Relaxed structures: TiAl

In TiAl, every Al atom was replaced by Cu or Ga. Each began in the structure of TiAl, and the atoms and the lattice relaxed within its symmetry.

TiCu (P4/mmm), relaxed in PBEsol (VASP):
{"group": "P4/mmm", "cell": {"a": 2.685, "c": 3.797}, "sites": [["Cu", "1a", 0, 0, 0], ["Ti", "1d", 0.5, 0.5, 0.5]]}

TiGa (P4/mmm), relaxed in PBEsol (VASP):
{"group": "P4/mmm", "cell": {"a": 2.777, "c": 3.92}, "sites": [["Ga", "1a", 0, 0, 0], ["Ti", "1d", 0.5, 0.5, 0.5]]}

TiGa (P4/mmm), held on the lattice of TiAl, spin-polarized, relaxed in PBEsol (VASP):
{"group": "P4/mmm", "cell": {"a": 2.795, "c": 4.04}, "sites": [["Ga", "1a", 0, 0, 0], ["Ti", "1d", 0.5, 0.5, 0.5]]}

TiGa (P4/mmm), held on the lattice of TiAl, spin-polarized, relaxed in PBE (GPAW):
{"group": "P4/mmm", "cell": {"a": 2.822, "c": 4.072}, "sites": [["Ga", "1a", 0, 0, 0], ["Ti", "1d", 0.5, 0.5, 0.5]]}
